HfRhCuSi2 (I-4m2)

HfRhCuSi2 was derived from ZrRhCuSi2 (I-4m2) by replacing Zr by Hf.

How was it computed?
Structure relaxed by r2SCAN in our DFT code. Relaxed separately: PBEsol (our DFT code).

Computing times, on virtual CPUs of a shared Intel Xeon server
Method | k-points | One run
r2SCAN (our DFT code) | 9×9×9 | 2 min on 1 CPU
PBEsol (our DFT code) | 9×9×9 | 59 s on 1 CPU
revTPSS (VASP) | 9×9×9 | not given
HSE06 (our DFT code) | 7×7×7 | 2.7 min on 2 CPUs
HSE12 (our DFT code) | 7×7×7 | 2.5 min on 2 CPUs
One run is the wall time to compute the 5-atom cell from scratch, at fixed geometry with those k-points, plus any analysis of its bands, orbitals and charges, which differs between methods.

The plasma energy is the unscreened one, from the bands' slopes on the Fermi surface, which was sampled on a fine grid of its own, and not on the k-mesh. It is not the plasmon's energy, which is shifted by transitions between bands. Among metals that have been measured, Drude fits to optical data mostly come within 10% of such values for simple and noble metals. They are up to about 40% lower for transition metals and their compounds, and lower still for strongly correlated ones. The mean over directions is a root mean square. Spin-orbit coupling can matter with Hf: in tests on metals with 5d elements, it lowered the plasma energy by 5% typically and 17% at most. The resistivity is only the part that phonons cause in a perfect, ordered crystal, by the Boltzmann equation with harmonic phonons and no thermal expansion. In tests, half of 74 compounds measured 1.1 to 2 times r2SCAN's value, or 1.2 to 2.1 times PBEsol's, in part from their defects. A quarter measured more, carbides often several times as much, and a few about a third less than was computed. Spin-orbit coupling is left out, and can matter with Hf: in tests with Ta, W, Re, Ir and Pt, leaving it out put the resistivity 4 to 36% low. The mean over directions is the inverse of the mean conductivity, and is near a polycrystal's value.

What does the calculation predict?
Property | Method and value
Formation energy (eV/atom) | r2SCAN gives −0.699, PBEsol gives −0.723
Volume per atom (Å³) | r2SCAN gives 14.50, PBEsol gives 14.34
Resistivity from phonons at 300 K (mean over directions), in μΩ cm | r2SCAN gives 29.4, PBEsol gives 31.2
Drude plasma energy (mean over directions), in eV | r2SCAN gives 3.86, PBEsol gives 3.58

It has no band gap in r2SCAN, and the states at the Fermi level are mainly Hf d and Rh d. It has none in HSE06 or HSE12 either.

What is known of its stability?
At 0 K, r2SCAN finds no imaginary vibration in a supercell of 320 atoms.

Where are the atoms?
The crystal is tetragonal, I-4m2 (No. 119), with a = 3.743 Å, c = 10.350 Å. Its sites are Si 4e (0, 0, 0.3897); Cu 2d (1/2, 0, 1/4); Hf 2a (0, 0, 0); Rh 2c (0, 1/2, 1/4).